Crystal record: InGaB2As3Sb (Cm)

This crystal was modelled from In2B2As3Sb (Cm; itself made from InAs by substitution) by replacing 50% of the In by Ga in an ordered pattern.

Method
Our DFT code relaxed the cell in r2SCAN, with our DFT code's soft PAW datasets, plane waves to 500 eV, Gaussian smearing of 0.1 eV. A copy was also relaxed with PBEsol (our DFT code) and the machine-learned potential PET-OMAD-S.

Computing times, on virtual CPUs of a shared AMD EPYC server
Method | k-points | One run
r2SCAN (our DFT code) | 11×11×5 | 3.9 min on 1 CPU
PBEsol (our DFT code) | 11×11×5 | 2.6 min on 1 CPU
OFR2 (VASP) | 11×11×5 | not given
SCAN (GPAW) | 11×11×5 | not given
HSE06 (our DFT code) | 10×10×5 | 3.1 min on 12 CPUs
PET-OMAD-S | n/a | under 1 s on 1 CPU
One run is the wall time to compute the 8-atom cell from scratch, at fixed geometry with those k-points, plus any analysis of its bands, orbitals and charges, which differs between methods.

The hardness isn't simulated, but is estimated as 0.151 times the shear modulus, by Teter's empirical rule. In tests on known covalent crystals, that was typically within 20% of the measured hardness, and at times 50% off. It leaves out the hardening of real samples by alloying, dopants and other defects.

Structure
The crystal is monoclinic (Cm). Its primitive cell in POSCAR format:
InGaB2As3Sb
1.0
6.3636 -1.8945 0.0403
6.3636 1.8945 0.0403
-1.1136 0 6.7202
B As Ga In Sb
2 3 1 1 1
Direct
0.4532 0.4532 0.8278
0.1783 0.1783 0.05
0.0124 0.0124 0.9748
0.4976 0.4976 0.5493
0.7224 0.7224 0.2092
0.687 0.687 0.5519
0.93 0.93 0.3064
0.2692 0.2692 0.7807

Properties
Property | Method and value
Formation energy (eV/atom) | r2SCAN gives 0.037, PBEsol gives 0.130, PET-OMAD-S gives 0.117
Volume per atom (Å³) | r2SCAN gives 20.28, PBEsol gives 19.95, PET-OMAD-S gives 19.93
Bulk modulus (GPa) | PBEsol gives 81, PET-OMAD-S gives 79
Vickers hardness estimate (GPa) | PBEsol gives 7.1, PET-OMAD-S gives 6.3

It has no band gap in r2SCAN.

Stability
At 0 K, r2SCAN finds no imaginary vibration at the zone centre. In r2SCAN it is unstable against its elements.